Relaxed structures: MoTe2

Sheets with different numbers of (0001) layers were taken from layered MoTe2, stacked as in the bulk. Each sheet stands free in vacuum, and its atoms and in-plane lattice relaxed.

MoTe2 (P-6m2), relaxed in r2SCAN+rVV10 (our DFT code):
{"group": "P-6m2", "cell": {"a": 3.547, "c": 28.719}, "sites": [["Mo", "1a", 0, 0, 0], ["Mo", "1d", "1/3", "2/3", 0.5], ["Mo", "2g", 0, 0, 0.2523], ["Te", "2g", 0, 0, 0.4376], ["Te", "2h", "1/3", "2/3", 0.0624], ["Te", "2i", "2/3", "1/3", 0.19], ["Te", "2i", "2/3", "1/3", 0.3148]]}

MoTe2 (P-6m2), relaxed in rVV10 (Quantum ESPRESSO):
{"group": "P-6m2", "cell": {"a": 3.607, "c": 28.546}, "sites": [["Mo", "1a", 0, 0, 0], ["Mo", "1d", "1/3", "2/3", 0.5], ["Mo", "2g", 0, 0, 0.2515], ["Te", "2g", 0, 0, 0.4362], ["Te", "2h", "1/3", "2/3", 0.0638], ["Te", "2i", "2/3", "1/3", 0.1878], ["Te", "2i", "2/3", "1/3", 0.3155]]}

MoTe2 (P-6m2), relaxed in LDA (our DFT code):
{"group": "P-6m2", "cell": {"a": 3.479, "c": 28.061}, "sites": [["Mo", "1a", 0, 0, 0], ["Mo", "1d", "1/3", "2/3", 0.5], ["Mo", "2g", 0, 0, 0.2537], ["Te", "2g", 0, 0, 0.4361], ["Te", "2h", "1/3", "2/3", 0.0639], ["Te", "2i", "2/3", "1/3", 0.19], ["Te", "2i", "2/3", "1/3", 0.3177]]}

A sheet of MoTe2 (P-6m2), 1 layer, relaxed in LDA (our DFT code):
3
Lattice="3.467 0 0 -1.7335 3.0025 0 0 0 16.6425" pbc="T T F"
Te 1.733 1.001 6.526
Mo 0 0 8.321
Te 1.733 1.001 10.116

A sheet of MoTe2 (P-6m2), 2 layers, relaxed in r2SCAN+rVV10 (our DFT code):
6
Lattice="3.5427 0 0 -1.7714 3.0681 0 0 0 23.8453" pbc="T T F"
Te 1.771 1.023 6.493
Mo 0 0 8.287
Te 1.771 1.023 10.08
Te 0 2.045 13.764
Mo 0 0 15.558
Te 0 2.045 17.351

A sheet of MoTe2 (P-6m2), 2 layers, relaxed in rVV10 (Quantum ESPRESSO):
6
Lattice="3.5991 0 0 -1.7996 3.1169 0 0 0 23.8453" pbc="T T F"
Te 1.8 1.039 6.488
Mo 0 0 8.314
Te 1.8 1.039 10.139
Te 0 2.078 13.705
Mo 0 0 15.53
Te 0 2.078 17.357

A sheet of MoTe2 (P-6m2), 2 layers, relaxed in LDA (our DFT code):
6
Lattice="3.4726 0 0 -1.7363 3.0073 0 0 0 23.8453" pbc="T T F"
Te 1.736 1.002 6.566
Mo 0 0 8.359
Te 1.736 1.002 10.153
Te 0 2.005 13.691
Mo 0 0 15.485
Te 0 2.005 17.279

A sheet of MoTe2 (P-6m2), 3 layers, relaxed in r2SCAN+rVV10 (our DFT code):
9
Lattice="3.544 0 0 -1.772 3.0692 0 0 0 30.95" pbc="T T F"
Te 1.772 1.023 6.488
Mo 0 0 8.28
Te 1.772 1.023 10.073
Te 0 2.046 13.743
Mo 0 0 15.535
Te 0 2.046 17.33
Te 0 0 20.865
Mo 1.772 1.023 22.657
Te 0 0 24.45

A sheet of MoTe2 (P-6m2), 3 layers, relaxed in rVV10 (Quantum ESPRESSO):
9
Lattice="3.6011 0 0 -1.8006 3.1187 0 0 0 30.95" pbc="T T F"
Te 1.801 1.04 6.481
Mo 0 0 8.307
Te 1.801 1.04 10.131
Te 0 2.079 13.699
Mo 0 0 15.522
Te 0 2.079 17.349
Te 0 0 20.82
Mo 1.801 1.04 22.644
Te 0 0 24.469

A sheet of MoTe2 (P-6m2), 3 layers, relaxed in LDA (our DFT code):
9
Lattice="3.4752 0 0 -1.7376 3.0096 0 0 0 30.95" pbc="T T F"
Te 1.738 1.003 6.647
Mo 0 0 8.439
Te 1.738 1.003 10.232
Te 0 2.006 13.769
Mo 0 0 15.56
Te 0 2.006 17.357
Te 0 0 20.68
Mo 1.738 1.003 22.473
Te 0 0 24.265
